Relaxed structures: Ca2BiTaO6

The crystal structure of Ca2BiTaO6 was changed from Amm2 to Fm-3m or C2/m. The composition was held, and the atoms and the lattice relaxed within each structure's symmetry.

Ca2BiTaO6 (C2/m), unstable to distortion according to a learned potential, relaxed in r2SCAN (VASP):
{"group": "C2/m", "cell": {"a": 9.912, "b": 5.856, "c": 5.782, "beta": 123.52}, "sites": [["Bi", "2c", 0, 0, 0.5], ["Ca", "4i", 0.2467, 0, 0.2137], ["O", "4i", 0.221, 0.5, 0.3553], ["O", "8j", 0.0764, 0.2635, 0.8505], ["Ta", "2b", 0, 0.5, 0]]}
